Relaxed structures: LaAlSi

In LaAlSi, one Si atom in 10 was replaced by Zn, Ge or Pb. All runs used one cell of 30 atoms, in which the atoms and the lattice relaxed.

Zn substituting for Si in LaAlSi (I41md), 1 in 10, relaxed in PBEsol (VASP):
30
Lattice="8.5256 -4.2911 0 4.2618 8.5802 0 2.1319 -6.4356 7.3455" pbc="T T T"
Si 4.258 -2.146 0.603
Si 8.565 -2.143 0.613
Zn 4.262 2.145 0.608
Si 8.485 2.142 0.613
Si 4.267 6.435 0.603
La 6.394 -4.291 1.833
La 6.402 -0.023 1.838
La 10.648 0.022 1.838
La 2.123 -0.023 1.857
La 6.402 4.313 1.857
Al 4.262 2.145 3.039
Al 8.523 -6.451 3.051
Al 4.266 -2.131 3.051
Al 8.53 -2.133 3.059
Al 8.52 2.132 3.059
Si 2.131 -2.145 4.292
Si 6.395 -2.138 4.29
Si 10.669 -2.138 4.297
Si 6.382 2.137 4.297
Si 10.655 2.136 4.29
La 4.262 -4.288 5.474
La 8.526 -4.294 5.474
La 4.257 0.003 5.52
La 8.525 -0.001 5.505
La 12.793 -0.004 5.52
Al 6.391 -6.414 6.746
Al 10.657 -6.436 6.728
Al 6.398 -2.168 6.746
Al 10.645 -2.15 6.741
Al 6.405 2.148 6.741

Ge substituting for Si in LaAlSi (I41md), 1 in 10, relaxed in PBEsol (VASP):
30
Lattice="8.555 -4.2791 0 4.2776 8.5583 0 2.1387 -6.4187 7.3056" pbc="T T T"
Si 4.277 -2.144 0.613
Si 8.556 -2.139 0.609
Ge 4.278 2.14 0.608
Si 8.554 2.139 0.609
Si 4.278 6.423 0.613
La 6.416 -4.279 1.825
La 2.134 -0.006 1.828
La 6.421 -0.006 1.827
La 10.689 0.006 1.827
La 6.421 4.285 1.828
Al 8.555 -6.425 3.046
Al 4.278 -2.133 3.046
Al 8.557 -2.139 3.043
Al 8.554 2.139 3.043
Al 4.278 2.14 3.067
Si 2.139 -2.14 4.262
Si 6.418 -2.143 4.259
Si 10.69 -2.141 4.264
Si 6.42 2.141 4.264
Si 10.693 2.143 4.259
La 4.273 -4.278 5.469
La 8.56 -4.28 5.469
La 4.276 0.001 5.479
La 8.555 0 5.475
La 12.834 -0.001 5.479
Al 6.415 -6.439 6.688
Al 10.694 -6.419 6.698
Al 6.418 -2.119 6.688
Al 10.691 -2.141 6.699
Al 6.419 2.141 6.699

Pb substituting for Si in LaAlSi (I41md), 1 in 10, relaxed in PBEsol (VASP):
30
Lattice="8.5685 -4.3203 0 4.2846 8.6413 0 2.1419 -6.4808 7.3563" pbc="T T T"
Si 4.281 -2.194 0.628
Si 8.588 -2.155 0.607
Pb 4.284 2.16 0.607
Si 8.549 2.156 0.607
Si 4.288 6.515 0.628
La 6.426 -4.32 1.838
La 2.117 -0.036 1.868
La 6.451 -0.041 1.852
La 10.687 0.042 1.852
La 6.452 4.357 1.868
Al 8.578 -2.156 3.047
Al 8.559 2.157 3.047
Al 8.57 -6.514 3.068
Al 4.283 -2.126 3.068
Al 4.284 2.16 3.215
Si 2.142 -2.16 4.301
Si 6.433 -2.171 4.262
Si 10.686 -2.156 4.317
Si 6.452 2.157 4.317
Si 10.704 2.172 4.262
La 4.261 -4.315 5.458
La 8.592 -4.326 5.458
La 4.271 0.007 5.533
La 8.569 0 5.494
La 12.866 -0.007 5.533
Al 6.416 -6.613 6.677
Al 10.711 -6.48 6.745
Al 6.437 -2.028 6.677
Al 10.691 -2.17 6.756
Al 6.446 2.17 6.756
